Crystal record: TlInCl4Br2 (P1)

This crystal was modelled from TlCl2Br (Cm) by replacing 50% of the Tl by In in an ordered pattern.

Method
VASP relaxed the cell in HSE06+D3, with PBE PAW potentials (Cl, Br, In_d, Tl_d), a 450 eV cutoff, Gaussian smearing of 0.02 eV, 25% exact exchange screened at 0.2 1/Å, and energies, forces and stresses corrected to twice the k-points along each axis by r2SCAN's change. A copy was also relaxed with r2SCAN+D3(BJ) (our DFT code).

Computing times, on virtual CPUs of a shared AMD EPYC server
Method | k-points | One run
HSE06+D3 (VASP) | 2×2×2 | not given
r2SCAN+D3(BJ) (our DFT code) | 5×5×5 | 2.1 min on 1 CPU
r2SCAN (VASP) | 5×5×5 | not given
SCAN+rVV10 (VASP) | 5×5×5 | not given
B1WC (VASP) | 3×3×3 | not given
HSE06+BSE (VASP) | 5×5×4 | not given
One run is the wall time to compute the 8-atom cell from scratch, at fixed geometry with those k-points, plus any analysis of its bands, orbitals and charges, which differs between methods. Semilocal runs correct the energies, forces and stresses of HSE06+D3 (VASP) for a coarse k-mesh, and a single run's time leaves them out. The time of a method with +BSE in its name includes its semilocal bands and screening, but not the run whose gap it borrows.

Spin-orbit coupling is left out of the properties listed below, though the crystal holds Tl. The formation energy's elemental references include the Br2 molecule. HSE06+D3 (VASP): In tests on layered crystals, this functional mostly had a layer's own lattice within 1%, but put the layers 2 to 3% too far apart. The HSE06+D3 k-mesh is coarse, which can put its gap about 0.1 eV off.

Structure
{"space_group": "P1 (No. 1)", "abc_angstrom": [6.604, 6.661, 6.681], "angles": [99.19, 99.62, 119.35], "sites": [["Cl", "1a", 0.2157, 0.2263, 0.2269], ["Cl", "1a", 0.7879, 0.7945, 0.7658], ["Cl", "1a", 0.0555, 0.4154, 0.768], ["Cl", "1a", 0.4282, 0.061, 0.7693], ["Br", "1a", 0.9124, 0.5698, 0.2441], ["Br", "1a", 0.5892, 0.9247, 0.2463], ["In", "1a", 0.8349, 0.1662, 0.9944], ["Tl", "1a", 0.1672, 0.8332, 0.0054]]}

Properties
Band gap (eV): HSE06+D3 gives 3.24, r2SCAN+D3(BJ) gives 2.37
Formation energy (eV/atom): r2SCAN+D3(BJ) gives −1.129
Volume per atom (Å³): HSE06+D3 gives 30.30, r2SCAN+D3(BJ) gives 29.25

In HSE06+D3 the conduction edge is mainly Tl s and Cl p. rVV10 in our DFT code disagrees on the band gap, giving 1.54 eV. Excitons were added by the Bethe-Salpeter equation (HSE06+BSE, in VASP), on r2SCAN bands moved rigidly to the gap of HSE06+D3. In tests, such excitons' binding energies lay 10 to 90% above those of published calculations. The ions are held still. In a polar crystal their screening weakens the real binding, at times severalfold if it is well under 1 eV. HSE06's gap is often 1 to 3 eV too narrow in a wide-gap crystal, and about 1 eV in a thin film, which puts the excitons too low by as much, and an index up to 15% too high. In HSE06+BSE, the lowest direct exciton's binding energy is 1.18 eV and the lowest bright exciton's energy is 2.48 eV. The binding energy counts from the smallest direct gap, and that exciton is dark or weak.

Stability
At 0 K, HSE06+D3 finds no imaginary vibration at the zone centre.